Computed properties of Mg2Si2SbPAs2 (P1)

Mg2Si2SbPAs2 was built from MgSnPAs (Cc) by making a 2 + 2 superlattice of P and Sb (001) planes ({001} on the underlying tetragonal axes), then replacing Sn by Si.

Method
We optimised the atoms and lattice with plane-wave HSE06 in VASP. For comparison we relaxed it with r2SCAN (VASP) and the machine-learned potential SevenNet-0.

Computing times, on virtual CPUs of a shared Intel Xeon server
Method | k-points | One run
HSE06 (VASP) | 3×3×2 | 11 min on 12 CPUs
r2SCAN (VASP) | 4×4×2 | 3.7 min on 2 CPUs
mBJ (VASP) | 4×4×2 | 6.8 min on 1 CPU
r2SCAN-L (VASP) | 4×4×2 | 12 min on 1 CPU
r2SCANh (VASP) | 2×2×1 | 4.5 min on 1 CPU
SevenNet-0 | n/a | under 1 s on 1 CPU
One run is the wall time to compute the 16-atom cell from scratch, at fixed geometry with those k-points, plus any analysis of its bands, orbitals and charges, which differs between methods. Semilocal runs correct the energies, forces and stresses of HSE06 (VASP) for a coarse k-mesh, and a single run's time leaves them out.

Spin-orbit coupling is left out of the properties listed below, though the crystal holds Sb. The formation energy's elemental references include orthorhombic P. The HSE06 k-mesh is coarse, which can put its gap about 0.1 eV off.

Properties
Band gap (eV): HSE06 gives 1.50, r2SCAN gives 1.19
Formation energy (eV/atom): HSE06 gives −0.330, r2SCAN gives −0.343, SevenNet-0 gives −0.275
Volume per atom (Å³): HSE06 gives 24.08, r2SCAN gives 24.18, SevenNet-0 gives 24.64
Bulk modulus (GPa): SevenNet-0 gives 56

In HSE06 the gap is direct; the valence edge is mainly Sb p and As p. PBEsol in the program VASP disagrees on the band gap, giving 0.74 eV.

Stability
At 0 K, SevenNet-0 finds no imaginary vibration in a supercell of 64 atoms.

Structure
The crystal is triclinic (P1). Its primitive cell in fractional coordinates:
a, b, c = 5.987, 5.984, 10.755 Å; α, β, γ = 90.43°, 90.16°, 90°
Mg 0.8735 0.1202 0.0001
Mg 0.4168 0.647 0.5004
Mg 0.3989 0.1225 0.7769
Mg 0.8607 0.6489 0.2227
Sb 0.0963 0.8819 0.6335
Sb 0.1279 0.377 0.3671
P 0.5889 0.3752 0.1142
P 0.6347 0.8173 0.8858
As 0.1274 0.4089 0.8841
As 0.6356 0.9312 0.3635
As 0.6512 0.3743 0.636
As 0.1813 0.8825 0.1156
Si 0.8694 0.6141 0.7639
Si 0.3896 0.1382 0.236
Si 0.865 0.1441 0.5001
Si 0.3867 0.6203 0.9999